Relaxed structures: Ag3In

Films of Ag3In with (10-10) faces were cut to different thicknesses. Each has the bulk's composition, and bare surfaces. The in-plane lattice was held at the bulk's, and all atoms relaxed.

Ag3In (P-3m1), relaxed in r2SCAN (VASP):
{"group": "P-3m1", "cell": {"a": 3.052, "c": 9.382}, "sites": [["Ag", "1a", 0, 0, 0], ["Ag", "2d", "1/3", "2/3", 0.2414], ["In", "1b", 0, 0, 0.5]]}

Ag3In (P-3m1), relaxed in LDA (SIESTA):
{"group": "P-3m1", "cell": {"a": 2.973, "c": 9.26}, "sites": [["Ag", "1a", 0, 0, 0], ["Ag", "2d", "1/3", "2/3", 0.241], ["In", "1b", 0, 0, 0.5]]}

The (10-10) surface of Ag3In (P-3m1), 5.2 Å film, relaxed in r2SCAN (VASP):
8
Lattice="3.0519 0 0 0 9.3841 0 0 0 17.318" pbc="T T F"
In 1.526 5.031 6.921
Ag 0 7.384 7.392
Ag 1.526 0.365 7.487
Ag 0 2.737 7.555
Ag 1.526 6.647 9.763
Ag 0 9.019 9.831
Ag 1.526 2 9.926
In 0 4.353 10.397

The (10-10) surface of Ag3In (P-3m1), 5.2 Å film, relaxed in PBEsol (GPAW):
8
Lattice="3.0094 0 0 0 9.2527 0 0 0 17.318" pbc="T T F"
In 1.505 4.965 6.971
Ag 0 7.287 7.396
Ag 1.505 0.365 7.503
Ag 0 2.704 7.578
Ag 1.505 6.548 9.74
Ag 0 8.888 9.815
Ag 1.505 1.966 9.922
In 0 4.287 10.347

The (10-10) surface of Ag3In (P-3m1), 5.2 Å film, relaxed in LDA (SIESTA):
8
Lattice="2.9726 0 0 0 9.2611 0 0 0 17.318" pbc="T T F"
In 1.486 4.954 6.959
Ag 0 7.321 7.348
Ag 1.486 0.371 7.514
Ag 0 2.694 7.675
Ag 1.486 6.567 9.643
Ag 0 8.89 9.804
Ag 1.486 1.94 9.97
In 0 4.307 10.359

The (10-10) surface of Ag3In (P-3m1), 7.8 Å film, relaxed in r2SCAN (VASP):
12
Lattice="3.0519 0 0 0 9.3841 0 0 0 19.9088" pbc="T T F"
Ag 0 2.4 6.91
In 1.526 4.855 7.005
Ag 1.526 0.069 7.514
Ag 0 7.105 8.083
Ag 1.526 2.342 9.33
Ag 0 0 9.954
In 0 4.692 9.954
Ag 1.526 7.042 10.579
Ag 0 2.279 11.826
Ag 1.526 9.315 12.395
In 1.526 4.529 12.904
Ag 0 6.984 12.998

The (10-10) surface of Ag3In (P-3m1), 7.8 Å film, relaxed in PBEsol (GPAW):
12
Lattice="3.0094 0 0 0 9.2527 0 0 0 19.9088" pbc="T T F"
Ag 0 2.383 6.946
In 1.505 4.797 7.037
Ag 1.505 0.074 7.54
Ag 0 7.006 8.103
Ag 1.505 2.313 9.339
Ag 0 0 9.954
In 0 4.626 9.954
Ag 1.505 6.94 10.569
Ag 0 2.247 11.806
Ag 1.505 9.179 12.369
In 1.505 4.456 12.872
Ag 0 6.87 12.963

The (10-10) surface of Ag3In (P-3m1), 7.8 Å film, relaxed in LDA (SIESTA):
12
Lattice="2.9726 0 0 0 9.2611 0 0 0 19.9088" pbc="T T F"
Ag 0 2.365 6.992
In 1.486 4.804 7.052
Ag 1.486 0.062 7.559
Ag 0 7.022 8.124
Ag 1.486 2.296 9.355
Ag 0 0 9.954
In 0 4.631 9.954
Ag 1.486 6.965 10.554
Ag 0 2.239 11.784
Ag 1.486 9.199 12.35
In 1.486 4.457 12.857
Ag 0 6.897 12.916

The (10-10) surface of Ag3In (P-3m1), 10.4 Å film, relaxed in r2SCAN (VASP):
16
Lattice="3.0519 0 0 0 9.3841 0 0 0 22.4996" pbc="T T F"
In 1.526 4.942 6.928
Ag 0 2.471 6.978
Ag 1.526 0.115 7.577
Ag 0 7.156 8.104
Ag 1.526 2.344 9.39
In 0 4.739 9.845
Ag 0 0.004 10.02
Ag 1.526 7.076 10.661
Ag 0 2.308 11.839
Ag 1.526 9.38 12.48
In 1.526 4.645 12.654
Ag 0 7.04 13.109
Ag 1.526 2.229 14.396
Ag 0 9.269 14.923
Ag 1.526 6.913 15.522
In 0 4.442 15.571

The (10-10) surface of Ag3In (P-3m1), 10.4 Å film, relaxed in PBEsol (GPAW):
16
Lattice="3.0094 0 0 0 9.2527 0 0 0 22.4996" pbc="T T F"
In 1.505 4.887 6.949
Ag 0 2.457 7.019
Ag 1.505 0.12 7.612
Ag 0 7.052 8.141
Ag 1.505 2.311 9.407
In 0 4.67 9.847
Ag 0 0 10.035
Ag 1.505 6.963 10.671
Ag 0 2.29 11.829
Ag 1.505 0 12.464
In 1.505 4.583 12.653
Ag 0 6.942 13.093
Ag 1.505 2.201 14.358
Ag 0 9.133 14.887
Ag 1.505 6.795 15.48
In 0 4.366 15.551

The (10-10) surface of Ag3In (P-3m1), 10.4 Å film, relaxed in LDA (SIESTA):
16
Lattice="2.9726 0 0 0 9.2611 0 0 0 22.4996" pbc="T T F"
In 1.486 4.891 6.971
Ag 0 2.441 7.086
Ag 1.486 0.112 7.642
Ag 0 7.068 8.177
Ag 1.486 2.287 9.447
In 0 4.664 9.857
Ag 0 9.255 10.049
Ag 1.486 6.982 10.662
Ag 0 2.279 11.838
Ag 1.486 0.006 12.45
In 1.486 4.597 12.642
Ag 0 6.974 13.053
Ag 1.486 2.193 14.322
Ag 0 9.15 14.858
Ag 1.486 6.82 15.414
In 0 4.37 15.529
